Relaxed structures: WMoO6

Sheets with different numbers of (010) layers were taken from layered WMoO6, stacked as in the bulk. Indices refer to the conventional cell of the ordered crystal (Pmn21). Each sheet stands free in vacuum, and its atoms and in-plane lattice relaxed.

WMoO6 (Pmn21), relaxed in r2SCAN+rVV10 (VASP):
{"group": "Pmn2_1", "cell": {"a": 3.72, "b": 13.754, "c": 3.833}, "sites": [["Mo", "2a", 0, 0.1439, 0.4387], ["O", "2a", 0, 0.0227, 0.473], ["O", "2a", 0, 0.1621, 0.9848], ["O", "2a", 0, 0.3175, 0.5017], ["O", "2a", 0, 0.5209, 0.028], ["O", "2a", 0, 0.6631, 0.5201], ["O", "2a", 0, 0.818, 0.0044], ["W", "2a", 0, 0.6441, 0.0495]]}

A sheet of WMoO6 (Pmn21), 1 layer, relaxed in r2SCAN+rVV10 (VASP):
8
Lattice="3.7042 0 0 0 3.8105 0 0 0 19.3216" pbc="T T F"
O 1.852 3.71 6.493
Mo 1.852 3.601 8.158
O 1.852 1.853 8.426
O 0 0.026 8.692
O 1.852 0.004 10.594
O 0 1.977 10.861
W 0 0.16 11.135
O 0 0.1 12.827

A sheet of WMoO6 (Pmn21), 2 layers, relaxed in r2SCAN+rVV10 (VASP):
16
Lattice="3.7105 0 0 0 3.8215 0 0 0 26.3783" pbc="T T F"
O 1.855 3.718 6.558
Mo 1.855 3.6 8.223
O 1.855 1.854 8.481
O 0 0.021 8.756
O 1.855 0.004 10.639
O 0 1.985 10.906
W 0 0.178 11.174
O 0 0.105 12.869
O 1.855 2.015 13.51
W 1.855 2.089 15.204
O 1.855 0.074 15.472
O 0 1.915 15.739
O 1.855 1.932 17.623
O 0 3.765 17.897
Mo 0 1.689 18.155
O 0 1.808 19.82
